Relaxed structures: Ti2CoNiGe2

Biaxial strain was applied to Ti2CoNiGe2 in the (001) plane. Positive strain is tensile. Indices refer to the conventional cell of the ordered crystal (Pmn21). The atoms and the rest of the lattice relaxed, so that the only stress is the imposed one.

Ti2CoNiGe2 (Pmn21), -1.2% biaxial strain in the (001) plane, relaxed in PBE (VASP):
{"group": "Pmn2_1", "cell": {"a": 3.72, "b": 6.18, "c": 7.187}, "sites": [["Co", "2a", 0, 0.8899, 0.565], ["Ge", "2a", 0, 0.0105, 0.8835], ["Ge", "2a", 0, 0.5078, 0.6173], ["Ni", "2a", 0, 0.3935, 0.9365], ["Ti", "2a", 0, 0.2714, 0.3076], ["Ti", "2a", 0, 0.7798, 0.19]]}

Ti2CoNiGe2 (Pmn21), +1.2% biaxial strain in the (001) plane, relaxed in PBE (VASP):
{"group": "Pmn2_1", "cell": {"a": 3.811, "b": 6.33, "c": 7.039}, "sites": [["Co", "2a", 0, 0.8851, 0.5635], ["Ge", "2a", 0, 0.012, 0.8859], ["Ge", "2a", 0, 0.5075, 0.6146], ["Ni", "2a", 0, 0.3899, 0.9383], ["Ti", "2a", 0, 0.2629, 0.3035], ["Ti", "2a", 0, 0.7735, 0.1943]]}

Ti2CoNiGe2 (Pmn21), +2.4% biaxial strain in the (001) plane, relaxed in PBE (VASP):
{"group": "Pmn2_1", "cell": {"a": 3.856, "b": 6.405, "c": 6.968}, "sites": [["Co", "2a", 0, 0.8829, 0.5635], ["Ge", "2a", 0, 0.013, 0.8877], ["Ge", "2a", 0, 0.5074, 0.6124], ["Ni", "2a", 0, 0.388, 0.9387], ["Ti", "2a", 0, 0.2578, 0.301], ["Ti", "2a", 0, 0.7701, 0.1967]]}

Ti2CoNiGe2 (Pmn21), +2.4% biaxial strain in the (001) plane, other dimensions held, relaxed in PBE (VASP):
{"group": "Pmn2_1", "cell": {"a": 3.856, "b": 6.405, "c": 7.111}, "sites": [["Co", "2a", 0, 0.8838, 0.5642], ["Ge", "2a", 0, 0.0121, 0.887], ["Ge", "2a", 0, 0.5072, 0.6134], ["Ni", "2a", 0, 0.3886, 0.938], ["Ti", "2a", 0, 0.2614, 0.3014], ["Ti", "2a", 0, 0.7731, 0.196]]}
